Relaxed structures: ZrTiN2

The amount of Hf in ZrTiN2 was varied, by putting it in place of one Zr atom in cells of 32 and 16 atoms. In each cell the atoms and the lattice relaxed.

ZrTiN2 (R-3m), relaxed in PBE (CP2K):
{"group": "R-3m", "cell": {"a": 3.142, "c": 30.756}, "sites": [["N", "3a", 0, 0, 0], ["N", "3b", 0, 0, 0.5], ["N", "6c", 0, 0, 0.2559], ["Ti", "6c", 0, 0, 0.3721], ["Zr", "6c", 0, 0, 0.122]]}

Hf substituting for Zr in ZrTiN2 (R-3m), 25% Hf, relaxed in PBEsol (Quantum ESPRESSO):
16
Lattice="-1.5502 -2.685 0 1.5502 -2.685 0 0 1.79 20.1926" pbc="T T T"
Ti 0 -3.58 1.152
N 0 -1.79 2.332
Zr 0 0 3.691
N 0 -3.58 5.041
Zr 0 -1.79 6.398
N 0 0 7.758
Ti 0 -3.58 8.924
N 0 -1.79 10.106
Ti 0 0 11.289
N 0 -3.58 12.449
Zr 0 -1.79 13.806
N 0 0 15.205
Hf 0 -3.58 16.498
N 0 -1.79 17.797
Ti 0 0 19.018
N 0 -3.58 20.174

Hf substituting for Zr in ZrTiN2 (R-3m), 25% Hf, relaxed in PBE (CP2K):
16
Lattice="-1.5688 -2.7172 0 1.5688 -2.7172 0 0 1.8115 20.4213" pbc="T T T"
Ti 0 -3.623 1.15
N 0 -1.811 2.352
Zr 0 0 3.728
N 0 -3.623 5.094
Zr 0 -1.811 6.47
N 0 0 7.847
Ti 0 -3.623 9.028
N 0 -1.811 10.226
Ti 0 0 11.424
N 0 -3.623 12.594
Zr 0 -1.811 13.972
N 0 0 15.412
Hf 0 -3.623 16.688
N 0 -1.811 17.969
Ti 0 0 19.234
N 0 -3.623 20.393
